Magnetic moments of TiCr6Ge6 (P6/mmm)

The starting structure is that of TiCo6Ge6 (P6/mmm), with Co replaced by Cr.

Method
VASP relaxed the atoms and the lattice in PBE, with PBE PAW potentials (Ti_pv, Cr_pv, Ge_d), a 520 eV cutoff, Gaussian smearing of 0.1 eV and 6×6×3 k-points along the computed cell's own vectors. The spins are collinear and spin–orbit coupling is left out, so no moment has an orbital part. An atom's moment is the part within a sphere round it, so the atoms' moments needn't add up to the cell's.

Computing times, on virtual CPUs of a shared Intel Xeon server
Method | k-points | Work | Runs | Total CPU time
PBE (VASP) | 6×6×3 | 1 cell of 13 atoms, relaxed | 5 | 3.4 h
A total includes any relaxation, mostly from another method's geometry, and further runs for band edges, spin states, other properties or references, whose cells and meshes can differ.

The PBE formation energy is against the pure elements, each relaxed by the same method, and has no fitted corrections. In a test on known compounds, such values lay typically 0.05 eV per atom from measured enthalpies, and over 0.18 in one case of ten. It doesn't show whether the crystal is stable against other compounds.

Results
Property | Method and value
Net spin moment of the 13-atom cell | PBE gives 0.00 μB
Formation energy | PBE gives −0.123 eV/atom
Volume | PBE gives 13.84 Å³ per atom

In PBE the state given has no atom with a moment of 0.1 μB or more, and no gap or one of under 0.1 eV. Its spins started with sizes of 3 μB on Cr. The crystal was first relaxed from a start with parallel spins, and two other patterns of signs were then tried at that geometry. Both ended with much the same moments as the first. An order that wasn't tried may lie lower. The relaxation kept the symmetry of the atoms and their starting spins. Any distortions of under 0.02 Å were then averaged out.

Structure
The crystal is hexagonal, P6/mmm (No. 191), with a = 5.015 Å, c = 8.259 Å. These and the sites are of the conventional cell, and the computed one has 13 atoms.

Element | Site | Position | Spin moment in PBE (μB)
Ti | 1a | 0, 0, 0 | 0.00
Cr | 6i | 0, 1/2, 0.2476 | 0.00
Ge | 2c | 1/3, 2/3, 0 | 0.00
Ge | 2d | 1/3, 2/3, 1/2 | 0.00
Ge | 2e | 0, 0, 0.3385 | 0.00